Orthorhombic GdRu2B2 from first principles

The starting structure is Materials Project mp-1095164.

VASP relaxed the atoms and the lattice in PBE+U, with PBE PAW potentials (B, Ru_pv, Gd), a 520 eV cutoff, Gaussian smearing of 0.1 eV, U = 6 eV on Gd f and 6×6×6 k-points along the computed cell's own vectors. The spins are collinear and spin–orbit coupling is left out, so no moment has an orbital part. An atom's moment is the part within a sphere round it, so the atoms' moments needn't add up to the cell's. In a test, a search of spin orders like the one below ended with antiparallel spins for three in four known antiferromagnets, and with parallel ones for seven in eight ferromagnets.

Computing times, on virtual CPUs of a shared Intel Xeon server
Method | k-points | Work | Runs | Total CPU time
PBE+U (VASP) | 6×6×6 | 1 cell of 10 atoms, relaxed | 6 | 18 h
A total includes any relaxation, mostly from another method's geometry, and further runs for band edges, spin states, other properties or references, whose cells and meshes can differ.

The PBE+U formation energy is against the pure elements, each relaxed by the same method, and has no fitted corrections. In a test on known compounds, such values lay typically 0.05 eV per atom from measured enthalpies, and over 0.18 in one case of ten. It doesn't show whether the crystal is stable against other compounds.

The crystal is orthorhombic (Fddd). Its 10-atom cell in extended XYZ format, in Å:
10
Lattice="0 4.5032 4.915 3.298 0 4.915 3.298 4.5032 0" pbc="T T T"
B 3.298 7.322 4.915
B 3.298 1.684 4.915
B 1.649 0.567 2.457
B 1.649 3.936 2.457
Ru 3.298 4.503 1.353
Ru 3.298 4.503 8.477
Ru 1.649 2.252 1.104
Ru 1.649 2.252 3.811
Gd 3.298 4.503 4.915
Gd 4.947 6.755 7.372

Spin moments in μB, in the same order of atoms:
PBE+U: −0.01 −0.01 −0.01 −0.01 −0.06 −0.06 −0.06 −0.06 6.90 6.90

Property | Method and value
Net spin moment of the 10-atom cell | PBE+U gives 14.08 μB
Formation energy | PBE+U gives −0.506 eV/atom
Volume | PBE+U gives 14.60 Å³ per atom

In PBE+U the state given has parallel spins, and no gap or one of under 0.1 eV. Its spins started with sizes of 7 μB on Gd. The crystal was first relaxed from a start with parallel spins, and two other patterns of signs were then tried at that geometry. The first state is the one given. The nearest other had antiparallel spins that cancel, and lay within 1 meV per atom of Gd of it, above or below. So small a difference leaves the true order open. The relaxation kept the symmetry of the atoms and their starting spins. Any distortions of under 0.02 Å were then averaged out.